Relaxed structures: BaRuO3

Biaxial strain was applied to BaRuO3 in the (0001) plane. Positive strain is tensile. The atoms and the rest of the lattice relaxed, so that the only stress is the imposed one.

BaRuO3 (R-3m), -2% biaxial strain in the (0001) plane, relaxed in r2SCAN (VASP):
{"group": "R-3m", "cell": {"a": 5.639, "c": 21.832}, "sites": [["Ba", "3a", 0, 0, 0], ["Ba", "6c", 0, 0, 0.2187], ["O", "9e", 0, 0.5, 0], ["O", "18h", 0.017, 0.5085, 0.2252], ["Ru", "3b", 0, 0, 0.5], ["Ru", "6c", 0, 0, 0.3837]]}

BaRuO3 (R-3m), -2% biaxial strain in the (0001) plane, relaxed in PBEsol (VASP):
{"group": "R-3m", "cell": {"a": 5.576, "c": 21.785}, "sites": [["Ba", "3a", 0, 0, 0], ["Ba", "6c", 0, 0, 0.2191], ["O", "9e", 0, 0.5, 0], ["O", "18h", 0.0153, 0.5076, 0.2252], ["Ru", "3b", 0, 0, 0.5], ["Ru", "6c", 0, 0, 0.3838]]}

BaRuO3 (R-3m), -1% biaxial strain in the (0001) plane, relaxed in r2SCAN (VASP):
{"group": "R-3m", "cell": {"a": 5.696, "c": 21.702}, "sites": [["Ba", "3a", 0, 0, 0], ["Ba", "6c", 0, 0, 0.2184], ["O", "9e", 0, 0.5, 0], ["O", "18h", 0.0191, 0.5095, 0.2253], ["Ru", "3b", 0, 0, 0.5], ["Ru", "6c", 0, 0, 0.3833]]}

BaRuO3 (R-3m), -1% biaxial strain in the (0001) plane, relaxed in PBEsol (VASP):
{"group": "R-3m", "cell": {"a": 5.632, "c": 21.65}, "sites": [["Ba", "3a", 0, 0, 0], ["Ba", "6c", 0, 0, 0.2189], ["O", "9e", 0, 0.5, 0], ["O", "18h", 0.0174, 0.5087, 0.2253], ["Ru", "3b", 0, 0, 0.5], ["Ru", "6c", 0, 0, 0.3833]]}

BaRuO3 (R-3m), +1% biaxial strain in the (0001) plane, relaxed in r2SCAN (VASP):
{"group": "R-3m", "cell": {"a": 5.811, "c": 21.449}, "sites": [["Ba", "3a", 0, 0, 0], ["Ba", "6c", 0, 0, 0.218], ["O", "9e", 0, 0.5, 0], ["O", "18h", 0.0233, 0.5116, 0.2255], ["Ru", "3b", 0, 0, 0.5], ["Ru", "6c", 0, 0, 0.3825]]}

BaRuO3 (R-3m), +1% biaxial strain in the (0001) plane, relaxed in PBEsol (VASP):
{"group": "R-3m", "cell": {"a": 5.746, "c": 21.392}, "sites": [["Ba", "3a", 0, 0, 0], ["Ba", "6c", 0, 0, 0.2183], ["O", "9e", 0, 0.5, 0], ["O", "18h", 0.0216, 0.5108, 0.2256], ["Ru", "3b", 0, 0, 0.5], ["Ru", "6c", 0, 0, 0.3824]]}

BaRuO3 (R-3m), +2% biaxial strain in the (0001) plane, relaxed in r2SCAN (VASP):
{"group": "R-3m", "cell": {"a": 5.869, "c": 21.333}, "sites": [["Ba", "3a", 0, 0, 0], ["Ba", "6c", 0, 0, 0.2177], ["O", "9e", 0, 0.5, 0], ["O", "18h", 0.0254, 0.5127, 0.2256], ["Ru", "3b", 0, 0, 0.5], ["Ru", "6c", 0, 0, 0.3821]]}

BaRuO3 (R-3m), +2% biaxial strain in the (0001) plane, relaxed in PBEsol (VASP):
{"group": "R-3m", "cell": {"a": 5.803, "c": 21.266}, "sites": [["Ba", "3a", 0, 0, 0], ["Ba", "6c", 0, 0, 0.2181], ["O", "9e", 0, 0.5, 0], ["O", "18h", 0.0237, 0.5119, 0.2257], ["Ru", "3b", 0, 0, 0.5], ["Ru", "6c", 0, 0, 0.382]]}

BaRuO3 (R-3m), +2% biaxial strain in the (0001) plane, other dimensions held, relaxed in r2SCAN (VASP):
{"group": "R-3m", "cell": {"a": 5.869, "c": 21.576}, "sites": [["Ba", "3a", 0, 0, 0], ["Ba", "6c", 0, 0, 0.2189], ["O", "9e", 0, 0.5, 0], ["O", "18h", 0.0266, 0.5133, 0.2255], ["Ru", "3b", 0, 0, 0.5], ["Ru", "6c", 0, 0, 0.3825]]}

BaRuO3 (R-3m), +2% biaxial strain in the (0001) plane, other dimensions held, relaxed in PBEsol (VASP):
{"group": "R-3m", "cell": {"a": 5.803, "c": 21.518}, "sites": [["Ba", "3a", 0, 0, 0], ["Ba", "6c", 0, 0, 0.2195], ["O", "9e", 0, 0.5, 0], ["O", "18h", 0.0251, 0.5126, 0.2256], ["Ru", "3b", 0, 0, 0.5], ["Ru", "6c", 0, 0, 0.3825]]}
